Relaxed structures: K4ZnAs2

In K4ZnAs2, every Zn atom was replaced by Cu or Cd. Each began in the structure of K4ZnAs2, and the atoms and the lattice relaxed within its symmetry.

K4CdAs2 (R-3m), held on the lattice of K4ZnAs2, relaxed in PBEsol (VASP):
{"group": "R-3m", "cell": {"a": 5.689, "c": 26.721}, "sites": [["As", "6c", 0, 0, 0.0919], ["Cd", "3a", 0, 0, 0], ["K", "6c", 0, 0, 0.2102], ["K", "6c", 0, 0, 0.3927]]}
